Crystal record: CsNdNi4As4 (C2/m)

CsNdNi4As4 was built from CsLaNi4As4 (C2/m; itself made from BaNi2As2 by substitution) by replacing La by Nd.

How was it computed?
PBEsol: plane-wave DFT (VASP), gave the structure
MACE-MPA-0: machine-learned potential, relaxed for itself

Computing times, on virtual CPUs of a shared server
Method | k-points | One run
PBEsol (VASP) | 8×8×4 | 21 min on 16 CPUs
MACE-MPA-0 | n/a | under 1 s on 1 CPU
One run is the wall time to compute the 10-atom cell from scratch, at fixed geometry with those k-points, plus any analysis of its bands, orbitals and charges, which differs between methods.

The density of states is a broadened average over interpolated bands, and can be 20% or more from the value at the Fermi level itself. PBEsol: Without U the 4f levels lie too near the Fermi level. The spins were started parallel, and another order may lie lower.

Where are the atoms?
The crystal is monoclinic (C2/m). Its primitive cell in extended XYZ format, in Å:
10
Lattice="6.4474 -1.944 0.1801 6.4474 1.944 0.1801 -2.5564 0 7.3899" pbc="T T T"
Ni 2.173 0 2.83
Ni 9.311 0 1.194
Ni 1.027 0 6.556
Ni 8.165 0 4.92
As 7.433 0 2.746
As 4.033 0 1.516
As 6.305 0 6.234
As 2.905 0 5.004
Cs 0 0 0
Nd -1.278 0 3.695

What is known of its stability?
At 0 K, MACE-MPA-0 finds a vibration that is very soft or unstable.

What does the calculation predict?
Property | PBEsol | MACE-MPA-0
Formation energy (eV/atom) | −0.468 | −0.451
Spin moment per atom (μB) | 0.36 | n/a
Volume per atom (Å³) | 18.70 | 19.73
Bulk modulus (GPa) | n/a | 56
Density of states at E_F (states/eV per atom) | 2.05 | n/a

It has no band gap in PBEsol, and the states at the Fermi level are mainly Nd f and Ni d.